Relaxed structures: MnAlGe

The amount of Mg in MnAlGe was varied, by putting it in place of one Mn atom in cells of 24 and 12 atoms. In each cell the atoms and the lattice relaxed.

MnAlGe (P4/nmm), spin-polarized, relaxed in r2SCAN (VASP) (doubtful):
{"group": "P4/nmm", "origin": 2, "cell": {"a": 3.865, "c": 5.972}, "sites": [["Al", "2c", 0.25, 0.25, 0.701], ["Ge", "2c", 0.25, 0.25, 0.2819], ["Mn", "2a", 0.25, 0.75, 0]]}

Mg substituting for Mn in MnAlGe (P4/nmm), 12.5% Mg, spin-polarized, relaxed in PBEsol (GPAW):
{"group": "I-4m2", "cell": {"a": 7.785, "c": 11.785}, "sites": [["Al", "8i", 0, 0.2488, 0.6431], ["Al", "8i", 0, 0.2623, 0.1536], ["Ge", "8i", 0, 0.2488, 0.3679], ["Ge", "8i", 0, 0.2575, 0.856], ["Mg", "2a", 0, 0, 0], ["Mn", "2b", 0, 0, 0.5], ["Mn", "4f", 0, 0.5, 0.5021], ["Mn", "8g", 0.2467, 0.2467, 0]]}

Mg substituting for Mn in MnAlGe (P4/nmm), 25% Mg, spin-polarized, relaxed in PBEsol (GPAW):
{"group": "I-42m", "cell": {"a": 5.547, "c": 11.893}, "sites": [["Al", "8i", 0.2397, 0.2397, 0.6504], ["Ge", "8i", 0.2448, 0.2448, 0.3611], ["Mg", "2a", 0, 0, 0], ["Mn", "2b", 0, 0, 0.5], ["Mn", "4c", 0, 0.5, 0]]}

Mg substituting for Mn in MnAlGe (P4/nmm), 25% Mg, spin-polarized, relaxed in r2SCAN (VASP) (doubtful):
{"group": "I-42m", "cell": {"a": 5.648, "c": 12.136}, "sites": [["Al", "8i", 0.236, 0.236, 0.653], ["Ge", "8i", 0.2477, 0.2477, 0.3588], ["Mg", "2a", 0, 0, 0], ["Mn", "2b", 0, 0, 0.5], ["Mn", "4c", 0, 0.5, 0]]}
